Relaxed structures: Mn5Al8

In Mn5Al8, one Al atom in 16 (next to 9 Al and 3 Mn) was replaced by Fe or As. All runs used one cell of 26 atoms, in which the atoms and the lattice relaxed.

Fe substituting for Al (next to 9 Al and 3 Mn) in Mn5Al8 (R3m), 1 in 16, spin-polarized, relaxed in PBEsol:
{"group": "R3m", "cell": {"a": 12.275, "c": 7.696}, "sites": [["Al", "9b", 0.1014, 0.5507, 0.1364], ["Al", "9b", 0.1446, 0.0723, 0.2656], ["Al", "9b", 0.215, 0.43, 0.276], ["Al", "18c", 0.0068, 0.3862, 0.5132], ["Fe", "3a", 0, 0, 0.5226], ["Mn", "3a", 0, 0, 0.0067], ["Mn", "9b", 0.0664, 0.1329, 0.784], ["Mn", "9b", 0.1011, 0.5506, 0.7622], ["Mn", "9b", 0.22, 0.4399, 0.6181]]}

As substituting for Al (next to 9 Al and 3 Mn) in Mn5Al8 (R3m), 1 in 16, spin-polarized, relaxed in PBEsol:
{"group": "R3m", "cell": {"a": 12.565, "c": 7.532}, "sites": [["Al", "9b", 0.0951, 0.5475, 0.1348], ["Al", "9b", 0.1474, 0.0737, 0.2566], ["Al", "9b", 0.2124, 0.4249, 0.276], ["Al", "18c", 0.0084, 0.3899, 0.5153], ["As", "3a", 0, 0, 0.5404], ["Mn", "3a", 0, 0, 0.0024], ["Mn", "9b", 0.0691, 0.1382, 0.7777], ["Mn", "9b", 0.1057, 0.5528, 0.7724], ["Mn", "9b", 0.2203, 0.4407, 0.6162]]}
